Mo3Al (Pm-3m)

This crystal was built from Mo3Ni (Pm-3m; itself made from Fe3Ni by substitution) by replacing Ni by Al.

We optimised the atoms and lattice with plane-wave PBEsol in our DFT code, keeping the symmetry. For comparison we relaxed it with the machine-learned potential PET-OMat-S.

Computing times, on virtual CPUs of a shared Intel Xeon (Granite Rapids) server
Method | k-points | Work | Runs | Total CPU time
PBEsol (our DFT code) | 10×10×10 | 5 cells of 4 atoms, relaxed, some with phonons, elastic constants, plasma energy and resistivity | 63 | 5.5 h
r2SCAN (our DFT code) | 10×10×10 | 5 cells of 4 atoms, relaxed, some with phonons, elastic constants and resistivity | 42 | 14 h
PET-OMat-S | n/a | 5 cells of 4 atoms, relaxed, some with phonons and elastic constants | 48 | under 20 s
This crystal was computed as one of a series. A total includes any relaxation, mostly from another method's geometry, and further runs for band edges, spin states, other properties or references, whose cells and meshes can differ.

The plasma energy is the unscreened one, from the bands' slopes on the Fermi surface, which was sampled on a fine grid of its own, and not on the k-mesh. It is not the plasmon's energy, which is shifted by transitions between bands. Among metals that have been measured, Drude fits to optical data mostly come within 10% of such values for simple and noble metals. They are up to about 40% lower for transition metals and their compounds, and lower still for strongly correlated ones. The product ρλ of resistivity and mean free path follows from the Fermi surface alone, which was sampled on a fine grid of its own, and not on the k-mesh. It assumes one mean free path λ for all electrons, and gives neither ρ nor λ by itself. The smaller it is, the less resistivity a thin film's or wire's surfaces add. As a guide to real films it is rough: among metals that have been measured, fits to resistivity against thickness match it for some, and are larger for most, at times tenfold.

{"space_group": "Pm-3m (No. 221)", "abc_angstrom": [3.928, 3.928, 3.928], "angles": [90, 90, 90], "sites": [["Al", "1a", 0, 0, 0], ["Mo", "3c", 0, 0.5, 0.5]]}

Formation energy (eV/atom): PBEsol gives 0.078, PET-OMat-S gives 0.058
Volume per atom (Å³): PBEsol gives 15.15, PET-OMat-S gives 15.47
Drude plasma energy (mean over directions), in eV: PBEsol gives 5.84
Resistivity times mean free path, ρλ (mean over directions), in 10⁻¹⁶ Ω m²: PBEsol gives 7.48

It has no band gap in PBEsol, and the states at the Fermi level are mainly Mo d. The force field EAM disagrees on the volume per atom, giving 17.43 Å³. Local-orbital vdW-DF2 in the program SIESTA disagrees on the volume per atom, giving 16.61 Å³.

At 0 K, PBEsol finds it unstable against strain. In PBEsol it is unstable against its elements.